Relaxed structures: YAuOS

Biaxial strain was applied to YAuOS in the (001) plane. Positive strain is tensile. Indices refer to the conventional cell of the ordered crystal (Cmme). The atoms and the rest of the lattice relaxed, so that the only stress is the imposed one.

YAuOS (Cmme), relaxed in OFR2 (VASP):
{"group": "Cmme", "cell": {"a": 5.527, "b": 5.543, "c": 8.985}, "sites": [["Au", "4e", 0.25, 0.25, 0], ["O", "4b", 0.25, 0, 0.5], ["S", "4g", 0, 0.25, 0.2181], ["Y", "4g", 0, 0.25, 0.6216]]}

YAuOS (Cmme), -1% biaxial strain in the (001) plane, relaxed in HSE06 (VASP):
{"group": "Cmme", "cell": {"a": 5.519, "b": 5.549, "c": 9.118}, "sites": [["Au", "4e", 0.25, 0.25, 0], ["O", "4b", 0.25, 0, 0.5], ["S", "4g", 0, 0.25, 0.2144], ["Y", "4g", 0, 0.25, 0.6197]]}

YAuOS (Cmme), -1% biaxial strain in the (001) plane, relaxed in PBEsol (VASP):
{"group": "Cmme", "cell": {"a": 5.476, "b": 5.486, "c": 9.01}, "sites": [["Au", "4e", 0.25, 0.25, 0], ["O", "4b", 0.25, 0, 0.5], ["S", "4g", 0, 0.25, 0.7828], ["Y", "4g", 0, 0.25, 0.3773]]}

YAuOS (Cmme), -1% biaxial strain in the (001) plane, relaxed in r2SCAN (VASP):
{"group": "Cmme", "cell": {"a": 5.514, "b": 5.543, "c": 9.143}, "sites": [["Au", "4e", 0.25, 0.25, 0], ["O", "4b", 0.25, 0, 0.5], ["S", "4g", 0, 0.25, 0.2157], ["Y", "4g", 0, 0.25, 0.6211]]}

YAuOS (Cmme), -1% biaxial strain in the (001) plane, relaxed in OFR2 (VASP):
{"group": "Cmme", "cell": {"a": 5.472, "b": 5.488, "c": 9.077}, "sites": [["Au", "4e", 0.25, 0.25, 0], ["O", "4b", 0.25, 0, 0.5], ["S", "4g", 0, 0.25, 0.2182], ["Y", "4g", 0, 0.25, 0.6222]]}

YAuOS (Cmme), +1% biaxial strain in the (001) plane, relaxed in HSE06 (VASP):
{"group": "Cmme", "cell": {"a": 5.631, "b": 5.661, "c": 8.946}, "sites": [["Au", "4e", 0.25, 0.25, 0], ["O", "4b", 0.25, 0, 0.5], ["S", "4g", 0, 0.25, 0.7858], ["Y", "4g", 0, 0.25, 0.382]]}

YAuOS (Cmme), +1% biaxial strain in the (001) plane, relaxed in PBEsol (VASP):
{"group": "Cmme", "cell": {"a": 5.587, "b": 5.597, "c": 8.823}, "sites": [["Au", "4e", 0.25, 0.25, 0], ["O", "4b", 0.25, 0, 0.5], ["S", "4g", 0, 0.25, 0.7828], ["Y", "4g", 0, 0.25, 0.3786]]}

YAuOS (Cmme), +1% biaxial strain in the (001) plane, relaxed in r2SCAN (VASP):
{"group": "Cmme", "cell": {"a": 5.626, "b": 5.655, "c": 8.96}, "sites": [["Au", "4e", 0.25, 0.25, 0], ["O", "4b", 0.25, 0, 0.5], ["S", "4g", 0, 0.25, 0.2154], ["Y", "4g", 0, 0.25, 0.6197]]}

YAuOS (Cmme), +1% biaxial strain in the (001) plane, relaxed in OFR2 (VASP):
{"group": "Cmme", "cell": {"a": 5.582, "b": 5.598, "c": 8.89}, "sites": [["Au", "4e", 0.25, 0.25, 0], ["O", "4b", 0.25, 0, 0.5], ["S", "4g", 0, 0.25, 0.218], ["Y", "4g", 0, 0.25, 0.6209]]}

YAuOS (Cmme), +2% biaxial strain in the (001) plane, relaxed in HSE06 (VASP):
{"group": "Cmme", "cell": {"a": 5.686, "b": 5.717, "c": 8.857}, "sites": [["Au", "4e", 0.25, 0.25, 0], ["O", "4b", 0.25, 0, 0.5], ["S", "4g", 0, 0.25, 0.7858], ["Y", "4g", 0, 0.25, 0.383]]}

YAuOS (Cmme), +2% biaxial strain in the (001) plane, relaxed in PBEsol (VASP):
{"group": "Cmme", "cell": {"a": 5.642, "b": 5.653, "c": 8.727}, "sites": [["Au", "4e", 0.25, 0.25, 0], ["O", "4b", 0.25, 0, 0.5], ["S", "4g", 0, 0.25, 0.7828], ["Y", "4g", 0, 0.25, 0.3795]]}

YAuOS (Cmme), +2% biaxial strain in the (001) plane, relaxed in r2SCAN (VASP):
{"group": "Cmme", "cell": {"a": 5.681, "b": 5.711, "c": 8.866}, "sites": [["Au", "4e", 0.25, 0.25, 0], ["O", "4b", 0.25, 0, 0.5], ["S", "4g", 0, 0.25, 0.2154], ["Y", "4g", 0, 0.25, 0.6188]]}

YAuOS (Cmme), +2% biaxial strain in the (001) plane, relaxed in OFR2 (VASP):
{"group": "Cmme", "cell": {"a": 5.637, "b": 5.654, "c": 8.793}, "sites": [["Au", "4e", 0.25, 0.25, 0], ["O", "4b", 0.25, 0, 0.5], ["S", "4g", 0, 0.25, 0.7819], ["Y", "4g", 0, 0.25, 0.3799]]}

YAuOS (Cmme), +2% biaxial strain in the (001) plane, other dimensions held, relaxed in HSE06 (VASP):
{"group": "Cmme", "cell": {"a": 5.686, "b": 5.717, "c": 9.034}, "sites": [["Au", "4e", 0.25, 0.25, 0], ["O", "4b", 0.25, 0, 0.5], ["S", "4g", 0, 0.25, 0.7879], ["Y", "4g", 0, 0.25, 0.3841]]}

YAuOS (Cmme), +2% biaxial strain in the (001) plane, other dimensions held, relaxed in PBEsol (VASP):
{"group": "Cmme", "cell": {"a": 5.642, "b": 5.653, "c": 8.917}, "sites": [["Au", "4e", 0.25, 0.25, 0], ["O", "4b", 0.25, 0, 0.5], ["S", "4g", 0, 0.25, 0.7852], ["Y", "4g", 0, 0.25, 0.3809]]}

YAuOS (Cmme), +2% biaxial strain in the (001) plane, other dimensions held, relaxed in r2SCAN (VASP):
{"group": "Cmme", "cell": {"a": 5.681, "b": 5.711, "c": 9.053}, "sites": [["Au", "4e", 0.25, 0.25, 0], ["O", "4b", 0.25, 0, 0.5], ["S", "4g", 0, 0.25, 0.2133], ["Y", "4g", 0, 0.25, 0.6175]]}

YAuOS (Cmme), +2% biaxial strain in the (001) plane, other dimensions held, relaxed in OFR2 (VASP):
{"group": "Cmme", "cell": {"a": 5.637, "b": 5.654, "c": 8.985}, "sites": [["Au", "4e", 0.25, 0.25, 0], ["O", "4b", 0.25, 0, 0.5], ["S", "4g", 0, 0.25, 0.7842], ["Y", "4g", 0, 0.25, 0.3813]]}
